Relaxed structures: PtGa

Films of PtGa with (001) faces were cut to different thicknesses. Each has the bulk's composition, and bare surfaces. The in-plane lattice was held at the bulk's, and all atoms relaxed.

The (001) surface of PtGa (P213), 5.0 Å film, relaxed in PBE (Quantum ESPRESSO):
8
Lattice="4.9683 0 0 0 4.9683 0 0 0 16.5098" pbc="T T F"
Ga 2.846 0.553 6.664
Pt 2.12 2.987 6.832
Ga 4.596 2.803 7.155
Pt 0.375 0.284 7.358
Pt 2.86 4.684 9.152
Ga 2.111 2.165 9.355
Pt 4.604 1.981 9.678
Ga 0.362 4.415 9.845

The (001) surface of PtGa (P213), 7.5 Å film, relaxed in PBE (Quantum ESPRESSO):
12
Lattice="4.9683 0 0 0 4.9683 0 0 0 18.9958" pbc="T T F"
Ga 2.848 0.563 6.651
Pt 2.036 3.019 6.754
Ga 4.519 2.913 7.226
Pt 0.38 0.416 7.491
Ga 1.987 1.961 9.087
Pt 2.993 4.523 9.156
Pt 4.459 2.039 9.84
Ga 0.497 4.445 9.909
Pt 2.104 2.9 11.505
Ga 2.934 0.429 11.77
Pt 0.448 0.535 12.242
Ga 4.604 3.047 12.345

The (001) surface of PtGa (P213), 9.9 Å film, relaxed in PBE (Quantum ESPRESSO):
16
Lattice="4.9683 0 0 0 4.9683 0 0 0 21.4818" pbc="T T F"
Ga 2.888 0.602 6.638
Pt 2.064 3.045 6.749
Ga 4.554 2.965 7.218
Pt 0.422 0.486 7.507
Ga 1.999 1.998 9.094
Pt 2.997 4.507 9.101
Pt 4.469 2.028 9.949
Ga 0.481 4.487 9.924
Pt 1.985 2.94 11.533
Ga 2.965 0.482 11.558
Pt 0.512 0.461 12.381
Ga 4.483 2.971 12.387
Pt 2.906 4.482 13.975
Ga 2.07 2.003 14.264
Pt 4.548 1.923 14.733
Ga 0.404 4.367 14.844
